Relaxed structures: CoGe2

The crystal structure of CoGe2 was changed from I4/mcm to P42/mnm, MoSi2 type or AlB2 type. The composition was held, and the atoms and the lattice relaxed within each structure's symmetry.

CoGe2 (I4/mcm), relaxed in r2SCAN (our DFT code):
{"group": "I4/mcm", "cell": {"a": 5.708, "c": 5.035}, "sites": [["Co", "4a", 0, 0, 0.25], ["Ge", "8h", 0.1593, 0.3407, 0.5]]}

CoGe2 (I4/mcm), relaxed in vdW-DF3-opt2 (Quantum ESPRESSO):
{"group": "I4/mcm", "cell": {"a": 5.69, "c": 5.032}, "sites": [["Co", "4a", 0, 0, 0.25], ["Ge", "8h", 0.1595, 0.3405, 0.5]]}

CoGe2 (I4/mcm), relaxed in HSE06 (our DFT code):
{"group": "I4/mcm", "cell": {"a": 5.695, "c": 4.973}, "sites": [["Co", "4a", 0, 0, 0.25], ["Ge", "8h", 0.1607, 0.3393, 0.5]]}

CoGe2 (I4/mcm), relaxed in WC (SIESTA):
{"group": "I4/mcm", "cell": {"a": 5.725, "c": 5.055}, "sites": [["Co", "4a", 0, 0, 0.25], ["Ge", "8h", 0.1594, 0.3406, 0.5]]}

CoGe2 (P42/mnm), relaxed in r2SCAN (our DFT code):
{"group": "P4_2/mnm", "cell": {"a": 5.638, "c": 3.118}, "sites": [["Co", "2a", 0, 0, 0], ["Ge", "4f", 0.2139, 0.7861, 0.5]]}

CoGe2 (P42/mnm), relaxed in PBEsol (our DFT code):
{"group": "P4_2/mnm", "cell": {"a": 5.644, "c": 3.067}, "sites": [["Co", "2a", 0, 0, 0], ["Ge", "4f", 0.2154, 0.7846, 0.5]]}

CoGe2 (P42/mnm), relaxed in HSE06 (our DFT code):
{"group": "P4_2/mnm", "cell": {"a": 5.637, "c": 3.067}, "sites": [["Co", "2a", 0, 0, 0], ["Ge", "4f", 0.215, 0.785, 0.5]]}

CoGe2 (I4/mmm), unstable to distortion according to a learned potential, relaxed in r2SCAN (our DFT code):
{"group": "I4/mmm", "cell": {"a": 3.304, "c": 7.637}, "sites": [["Co", "2a", 0, 0, 0], ["Ge", "4e", 0, 0, 0.3383]]}

CoGe2 (I4/mmm), unstable to distortion according to a learned potential, relaxed in vdW-DF3-opt2 (Quantum ESPRESSO):
{"group": "I4/mmm", "cell": {"a": 3.269, "c": 7.757}, "sites": [["Co", "2a", 0, 0, 0], ["Ge", "4e", 0, 0, 0.3397]]}

CoGe2 (I4/mmm), unstable to distortion according to a learned potential, relaxed in HSE06 (our DFT code):
{"group": "I4/mmm", "cell": {"a": 3.28, "c": 7.639}, "sites": [["Co", "2a", 0, 0, 0], ["Ge", "4e", 0, 0, 0.3394]]}

CoGe2 (I4/mmm), unstable to distortion according to a learned potential, relaxed in WC (SIESTA):
{"group": "I4/mmm", "cell": {"a": 3.255, "c": 7.967}, "sites": [["Co", "2a", 0, 0, 0], ["Ge", "4e", 0, 0, 0.3414]]}
